Orthorhombic Zr3Nb2Pt from first principles

Zr3Nb2Pt was built from Nb5Pt (Cmmm) by replacing 60% of the Nb by Ta in an ordered pattern, then replacing Ta by Zr.

How was it computed?
r2SCAN: meta-GGA DFT (VASP), gave the structure
PBEsol: plane-wave DFT (GPAW), relaxed for itself
SevenNet-l3i5: machine-learned potential, relaxed for itself
SG4: plane-wave DFT (VASP), at the r2SCAN geometry

Computing times, on virtual CPUs of a shared Intel Xeon server
Method | k-points | One run
r2SCAN (VASP) | 9×9×12 | not given
r2SCAN (GPAW) | 9×9×12 | 6.6 min on 8 CPUs
PBEsol (GPAW) | 9×9×12 | 2.5 min on 8 CPUs
SG4 (VASP) | 9×9×12 | not given
SevenNet-l3i5 | n/a | under 1 s on 1 CPU
One run is the wall time to compute the 6-atom cell from scratch, at fixed geometry with those k-points, plus any analysis of its bands, orbitals and charges, which differs between methods.

SG4 is a GGA for solids, built on the semiclassical atom's expansion to fourth order. The density of states is a broadened average over interpolated bands, and can be 20% or more from the value at the Fermi level itself.

Where are the atoms?
Orthorhombic, Cmmm (No. 65), with a = 4.736 Å, b = 14.243 Å, c = 3.477 Å
Zr 2a (0, 0, 0), 4i (0, 0.3380, 0)
Nb 4j (0, 0.1741, 1/2)
Pt 2c (0, 1/2, 1/2)

What does the calculation predict?
Formation energy (eV/atom): r2SCAN gives −0.329, PBEsol gives −0.311, SevenNet-l3i5 gives −0.255
Volume per atom (Å³): r2SCAN gives 19.54, PBEsol gives 18.83, SevenNet-l3i5 gives 19.97
Bulk modulus (GPa): SevenNet-l3i5 gives 130
Density of states at E_F (states/eV per atom): r2SCAN gives 1.11, PBEsol gives 1.25, SG4 gives 1.20

It has no band gap in r2SCAN, and the states at the Fermi level are mainly Nb d and Zr d.

What is known of its stability?
At 0 K, SevenNet-l3i5 finds no imaginary vibration in a supercell of 24 atoms.